Relaxed structures: Sc8AsPBi6

Biaxial strain was applied to Sc8AsPBi6 in the (100) plane. Positive strain is tensile. Indices refer to the conventional cell of the ordered crystal (Immm). The atoms and the rest of the lattice relaxed, so that the only stress is the imposed one.

Sc8AsPBi6 (Immm), relaxed in BEEF-vdW (VASP):
{"group": "Immm", "cell": {"a": 8.292, "b": 8.409, "c": 11.818}, "sites": [["As", "2b", 0, 0.5, 0.5], ["Bi", "2c", 0, 0, 0.5], ["Bi", "2d", 0, 0.5, 0], ["Bi", "8k", 0.25, 0.25, 0.25], ["P", "2a", 0, 0, 0], ["Sc", "4i", 0, 0, 0.2325], ["Sc", "4j", 0, 0.5, 0.2624], ["Sc", "8n", 0.2459, 0.2255, 0]]}

Sc8AsPBi6 (Immm), -1% biaxial strain in the (100) plane, relaxed in r2SCAN (VASP):
{"group": "Immm", "cell": {"a": 8.26, "b": 8.303, "c": 11.611}, "sites": [["As", "2a", 0, 0, 0], ["Bi", "2b", 0, 0.5, 0.5], ["Bi", "2c", 0, 0, 0.5], ["Bi", "8k", 0.25, 0.25, 0.25], ["P", "2d", 0, 0.5, 0], ["Sc", "4i", 0, 0, 0.2392], ["Sc", "4j", 0, 0.5, 0.2356], ["Sc", "8n", 0.2287, 0.2533, 0]]}

Sc8AsPBi6 (Immm), -1% biaxial strain in the (100) plane, relaxed in PBEsol (VASP):
{"group": "Immm", "cell": {"a": 8.166, "b": 8.2, "c": 11.474}, "sites": [["As", "2a", 0, 0, 0], ["Bi", "2b", 0, 0.5, 0.5], ["Bi", "2c", 0, 0, 0.5], ["Bi", "8k", 0.25, 0.25, 0.25], ["P", "2d", 0, 0.5, 0], ["Sc", "4i", 0, 0, 0.2387], ["Sc", "4j", 0, 0.5, 0.2347], ["Sc", "8n", 0.2268, 0.2539, 0]]}

Sc8AsPBi6 (Immm), -1% biaxial strain in the (100) plane, relaxed in BEEF-vdW (VASP):
{"group": "Immm", "cell": {"a": 8.326, "b": 8.353, "c": 11.7}, "sites": [["As", "2a", 0, 0, 0], ["Bi", "2b", 0, 0.5, 0.5], ["Bi", "2c", 0, 0, 0.5], ["Bi", "8k", 0.25, 0.25, 0.25], ["P", "2d", 0, 0.5, 0], ["Sc", "4i", 0, 0, 0.2377], ["Sc", "4j", 0, 0.5, 0.2331], ["Sc", "8n", 0.2257, 0.2544, 0]]}

Sc8AsPBi6 (Immm), -0.5% biaxial strain in the (100) plane, relaxed in r2SCAN (VASP):
{"group": "Immm", "cell": {"a": 8.272, "b": 8.302, "c": 11.669}, "sites": [["As", "2b", 0, 0.5, 0.5], ["Bi", "2c", 0, 0, 0.5], ["Bi", "2d", 0, 0.5, 0], ["Bi", "8k", 0.25, 0.25, 0.25], ["P", "2a", 0, 0, 0], ["Sc", "4i", 0, 0, 0.2355], ["Sc", "4j", 0, 0.5, 0.2608], ["Sc", "8n", 0.2468, 0.2287, 0]]}

Sc8AsPBi6 (Immm), -0.5% biaxial strain in the (100) plane, relaxed in PBEsol (VASP):
{"group": "Immm", "cell": {"a": 8.168, "b": 8.207, "c": 11.532}, "sites": [["As", "2b", 0, 0.5, 0.5], ["Bi", "2c", 0, 0, 0.5], ["Bi", "2d", 0, 0.5, 0], ["Bi", "8k", 0.25, 0.25, 0.25], ["P", "2a", 0, 0, 0], ["Sc", "4i", 0, 0, 0.2345], ["Sc", "4j", 0, 0.5, 0.2614], ["Sc", "8n", 0.2462, 0.2267, 0]]}

Sc8AsPBi6 (Immm), -0.5% biaxial strain in the (100) plane, relaxed in BEEF-vdW (VASP):
{"group": "Immm", "cell": {"a": 8.322, "b": 8.368, "c": 11.759}, "sites": [["As", "2b", 0, 0.5, 0.5], ["Bi", "2c", 0, 0, 0.5], ["Bi", "2d", 0, 0.5, 0], ["Bi", "8k", 0.25, 0.25, 0.25], ["P", "2a", 0, 0, 0], ["Sc", "4i", 0, 0, 0.2328], ["Sc", "4j", 0, 0.5, 0.2623], ["Sc", "8n", 0.2457, 0.2256, 0]]}

Sc8AsPBi6 (Immm), +0.5% biaxial strain in the (100) plane, relaxed in r2SCAN (VASP):
{"group": "Immm", "cell": {"a": 8.211, "b": 8.385, "c": 11.787}, "sites": [["As", "2b", 0, 0.5, 0.5], ["Bi", "2c", 0, 0, 0.5], ["Bi", "2d", 0, 0.5, 0], ["Bi", "8k", 0.25, 0.25, 0.25], ["P", "2a", 0, 0, 0], ["Sc", "4i", 0, 0, 0.2353], ["Sc", "4j", 0, 0.5, 0.2608], ["Sc", "8n", 0.2469, 0.2286, 0]]}

Sc8AsPBi6 (Immm), +0.5% biaxial strain in the (100) plane, relaxed in PBEsol (VASP):
{"group": "Immm", "cell": {"a": 8.1, "b": 8.289, "c": 11.647}, "sites": [["As", "2b", 0, 0.5, 0.5], ["Bi", "2c", 0, 0, 0.5], ["Bi", "2d", 0, 0.5, 0], ["Bi", "8k", 0.25, 0.25, 0.25], ["P", "2a", 0, 0, 0], ["Sc", "4i", 0, 0, 0.2339], ["Sc", "4j", 0, 0.5, 0.2616], ["Sc", "8n", 0.2463, 0.2264, 0]]}

Sc8AsPBi6 (Immm), +0.5% biaxial strain in the (100) plane, relaxed in BEEF-vdW (VASP):
{"group": "Immm", "cell": {"a": 8.259, "b": 8.452, "c": 11.877}, "sites": [["As", "2b", 0, 0.5, 0.5], ["Bi", "2c", 0, 0, 0.5], ["Bi", "2d", 0, 0.5, 0], ["Bi", "8k", 0.25, 0.25, 0.25], ["P", "2a", 0, 0, 0], ["Sc", "4i", 0, 0, 0.2321], ["Sc", "4j", 0, 0.5, 0.2624], ["Sc", "8n", 0.246, 0.2255, 0]]}

Sc8AsPBi6 (Immm), +1% biaxial strain in the (100) plane, relaxed in r2SCAN (VASP):
{"group": "Immm", "cell": {"a": 8.182, "b": 8.427, "c": 11.845}, "sites": [["As", "2b", 0, 0.5, 0.5], ["Bi", "2c", 0, 0, 0.5], ["Bi", "2d", 0, 0.5, 0], ["Bi", "8k", 0.25, 0.25, 0.25], ["P", "2a", 0, 0, 0], ["Sc", "4i", 0, 0, 0.2352], ["Sc", "4j", 0, 0.5, 0.2608], ["Sc", "8n", 0.2469, 0.2284, 0]]}

Sc8AsPBi6 (Immm), +1% biaxial strain in the (100) plane, relaxed in PBEsol (VASP):
{"group": "Immm", "cell": {"a": 8.063, "b": 8.33, "c": 11.705}, "sites": [["As", "2b", 0, 0.5, 0.5], ["Bi", "2c", 0, 0, 0.5], ["Bi", "2d", 0, 0.5, 0], ["Bi", "8k", 0.25, 0.25, 0.25], ["P", "2a", 0, 0, 0], ["Sc", "4i", 0, 0, 0.2336], ["Sc", "4j", 0, 0.5, 0.2617], ["Sc", "8n", 0.2463, 0.2261, 0]]}

Sc8AsPBi6 (Immm), +1% biaxial strain in the (100) plane, relaxed in BEEF-vdW (VASP):
{"group": "Immm", "cell": {"a": 8.224, "b": 8.494, "c": 11.936}, "sites": [["As", "2b", 0, 0.5, 0.5], ["Bi", "2c", 0, 0, 0.5], ["Bi", "2d", 0, 0.5, 0], ["Bi", "8k", 0.25, 0.25, 0.25], ["P", "2a", 0, 0, 0], ["Sc", "4i", 0, 0, 0.2317], ["Sc", "4j", 0, 0.5, 0.2625], ["Sc", "8n", 0.2461, 0.2253, 0]]}

Sc8AsPBi6 (Immm), +1% biaxial strain in the (100) plane, other dimensions held, relaxed in r2SCAN (VASP):
{"group": "Immm", "cell": {"a": 8.241, "b": 8.427, "c": 11.845}, "sites": [["As", "2b", 0, 0.5, 0.5], ["Bi", "2c", 0, 0, 0.5], ["Bi", "2d", 0, 0.5, 0], ["Bi", "8k", 0.25, 0.25, 0.25], ["P", "2a", 0, 0, 0], ["Sc", "4i", 0, 0, 0.2352], ["Sc", "4j", 0, 0.5, 0.2608], ["Sc", "8n", 0.2469, 0.2285, 0]]}

Sc8AsPBi6 (Immm), +1% biaxial strain in the (100) plane, other dimensions held, relaxed in PBEsol (VASP):
{"group": "Immm", "cell": {"a": 8.135, "b": 8.33, "c": 11.705}, "sites": [["As", "2b", 0, 0.5, 0.5], ["Bi", "2c", 0, 0, 0.5], ["Bi", "2d", 0, 0.5, 0], ["Bi", "8k", 0.25, 0.25, 0.25], ["P", "2a", 0, 0, 0], ["Sc", "4i", 0, 0, 0.2338], ["Sc", "4j", 0, 0.5, 0.2617], ["Sc", "8n", 0.2463, 0.2263, 0]]}

Sc8AsPBi6 (Immm), +1% biaxial strain in the (100) plane, other dimensions held, relaxed in BEEF-vdW (VASP):
{"group": "Immm", "cell": {"a": 8.291, "b": 8.494, "c": 11.936}, "sites": [["As", "2b", 0, 0.5, 0.5], ["Bi", "2c", 0, 0, 0.5], ["Bi", "2d", 0, 0.5, 0], ["Bi", "8k", 0.25, 0.25, 0.25], ["P", "2a", 0, 0, 0], ["Sc", "4i", 0, 0, 0.2318], ["Sc", "4j", 0, 0.5, 0.2625], ["Sc", "8n", 0.2461, 0.2255, 0]]}
